Relaxed structures: ZrP2O6H2

Biaxial strain was applied to ZrP2O6H2 in the (0001) plane. Positive strain is tensile. Indices refer to the conventional cell of the ordered crystal (P-3m1). The atoms and the rest of the lattice relaxed, so that the only stress is the imposed one.

ZrP2O6H2 (P-3m1), relaxed in HSE06+D3 (VASP) (doubtful: two programs disagree under rev-vdW-DF2):
{"group": "P-3m1", "cell": {"a": 5.443, "c": 5.517}, "sites": [["H", "2d", "1/3", "2/3", 0.4538], ["O", "6i", 0.1797, 0.3594, 0.7859], ["P", "2d", "1/3", "2/3", 0.7058], ["Zr", "1a", 0, 0, 0]]}

ZrP2O6H2 (P-3m1), -1.6% biaxial strain in the (0001) plane, relaxed in HSE06+D3 (VASP):
{"group": "P-3m1", "cell": {"a": 5.356, "c": 5.658}, "sites": [["H", "2d", "1/3", "2/3", 0.4588], ["O", "6i", 0.178, 0.356, 0.7842], ["P", "2d", "1/3", "2/3", 0.7046], ["Zr", "1a", 0, 0, 0]]}

ZrP2O6H2 (P-3m1), -1.6% biaxial strain in the (0001) plane, relaxed in rev-vdW-DF2 (VASP):
{"group": "P-3m1", "cell": {"a": 5.401, "c": 5.489}, "sites": [["H", "2d", "1/3", "2/3", 0.4371], ["O", "6i", 0.1775, 0.3551, 0.7763], ["P", "2d", "1/3", "2/3", 0.6928], ["Zr", "1a", 0, 0, 0]]}

ZrP2O6H2 (P-3m1), -1.6% biaxial strain in the (0001) plane, relaxed in r2SCAN+D3(BJ) (VASP):
{"group": "P-3m1", "cell": {"a": 5.371, "c": 5.398}, "sites": [["H", "2d", "1/3", "2/3", 0.4324], ["O", "6i", 0.1781, 0.3563, 0.7738], ["P", "2d", "1/3", "2/3", 0.6897], ["Zr", "1a", 0, 0, 0]]}

ZrP2O6H2 (P-3m1), -0.8% biaxial strain in the (0001) plane, relaxed in HSE06+D3 (VASP):
{"group": "P-3m1", "cell": {"a": 5.4, "c": 5.588}, "sites": [["H", "2d", "1/3", "2/3", 0.4563], ["O", "6i", 0.1788, 0.3577, 0.785], ["P", "2d", "1/3", "2/3", 0.7052], ["Zr", "1a", 0, 0, 0]]}

ZrP2O6H2 (P-3m1), -0.8% biaxial strain in the (0001) plane, relaxed in rev-vdW-DF2 (VASP):
{"group": "P-3m1", "cell": {"a": 5.445, "c": 5.418}, "sites": [["H", "2d", "1/3", "2/3", 0.4341], ["O", "6i", 0.1784, 0.3568, 0.7771], ["P", "2d", "1/3", "2/3", 0.6933], ["Zr", "1a", 0, 0, 0]]}

ZrP2O6H2 (P-3m1), -0.8% biaxial strain in the (0001) plane, relaxed in r2SCAN+D3(BJ) (VASP):
{"group": "P-3m1", "cell": {"a": 5.414, "c": 5.322}, "sites": [["H", "2d", "1/3", "2/3", 0.4289], ["O", "6i", 0.179, 0.358, 0.7744], ["P", "2d", "1/3", "2/3", 0.6898], ["Zr", "1a", 0, 0, 0]]}

ZrP2O6H2 (P-3m1), +0.8% biaxial strain in the (0001) plane, relaxed in HSE06+D3 (VASP):
{"group": "P-3m1", "cell": {"a": 5.487, "c": 5.451}, "sites": [["H", "2d", "1/3", "2/3", 0.4515], ["O", "6i", 0.1805, 0.361, 0.787], ["P", "2d", "1/3", "2/3", 0.7066], ["Zr", "1a", 0, 0, 0]]}

ZrP2O6H2 (P-3m1), +0.8% biaxial strain in the (0001) plane, relaxed in rev-vdW-DF2 (VASP):
{"group": "P-3m1", "cell": {"a": 5.533, "c": 5.275}, "sites": [["H", "2d", "1/3", "2/3", 0.428], ["O", "6i", 0.18, 0.3601, 0.7788], ["P", "2d", "1/3", "2/3", 0.6942], ["Zr", "1a", 0, 0, 0]]}

ZrP2O6H2 (P-3m1), +0.8% biaxial strain in the (0001) plane, relaxed in r2SCAN+D3(BJ) (VASP):
{"group": "P-3m1", "cell": {"a": 5.502, "c": 5.179}, "sites": [["H", "2d", "1/3", "2/3", 0.4223], ["O", "6i", 0.1807, 0.3613, 0.776], ["P", "2d", "1/3", "2/3", 0.6906], ["Zr", "1a", 0, 0, 0]]}

ZrP2O6H2 (P-3m1), +1.6% biaxial strain in the (0001) plane, relaxed in HSE06+D3 (VASP) (doubtful: two programs disagree under rev-vdW-DF2):
{"group": "P-3m1", "cell": {"a": 5.531, "c": 5.381}, "sites": [["H", "2d", "1/3", "2/3", 0.4487], ["O", "6i", 0.1813, 0.3627, 0.7879], ["P", "2d", "1/3", "2/3", 0.7072], ["Zr", "1a", 0, 0, 0]]}

ZrP2O6H2 (P-3m1), +1.6% biaxial strain in the (0001) plane, relaxed in rev-vdW-DF2 (VASP) (doubtful: two programs disagree under rev-vdW-DF2):
{"group": "P-3m1", "cell": {"a": 5.577, "c": 5.202}, "sites": [["H", "2d", "1/3", "2/3", 0.4245], ["O", "6i", 0.1808, 0.3617, 0.7795], ["P", "2d", "1/3", "2/3", 0.6945], ["Zr", "1a", 0, 0, 0]]}

ZrP2O6H2 (P-3m1), +1.6% biaxial strain in the (0001) plane, relaxed in r2SCAN+D3(BJ) (VASP) (doubtful: two programs disagree under rev-vdW-DF2):
{"group": "P-3m1", "cell": {"a": 5.545, "c": 5.111}, "sites": [["H", "2d", "1/3", "2/3", 0.4193], ["O", "6i", 0.1815, 0.363, 0.7769], ["P", "2d", "1/3", "2/3", 0.6912], ["Zr", "1a", 0, 0, 0]]}

ZrP2O6H2 (P-3m1), +1.6% biaxial strain in the (0001) plane, other dimensions held, relaxed in HSE06+D3 (VASP):
{"group": "P-3m1", "cell": {"a": 5.531, "c": 5.517}, "sites": [["H", "2d", "1/3", "2/3", 0.4617], ["O", "6i", 0.1813, 0.3625, 0.7925], ["P", "2d", "1/3", "2/3", 0.7139], ["Zr", "1a", 0, 0, 0]]}

ZrP2O6H2 (P-3m1), +1.6% biaxial strain in the (0001) plane, other dimensions held, relaxed in rev-vdW-DF2 (VASP):
{"group": "P-3m1", "cell": {"a": 5.577, "c": 5.339}, "sites": [["H", "2d", "1/3", "2/3", 0.4384], ["O", "6i", 0.1808, 0.3615, 0.7842], ["P", "2d", "1/3", "2/3", 0.7016], ["Zr", "1a", 0, 0, 0]]}

ZrP2O6H2 (P-3m1), +1.6% biaxial strain in the (0001) plane, other dimensions held, relaxed in r2SCAN+D3(BJ) (VASP):
{"group": "P-3m1", "cell": {"a": 5.545, "c": 5.27}, "sites": [["H", "2d", "1/3", "2/3", 0.4357], ["O", "6i", 0.1814, 0.3628, 0.7825], ["P", "2d", "1/3", "2/3", 0.6996], ["Zr", "1a", 0, 0, 0]]}
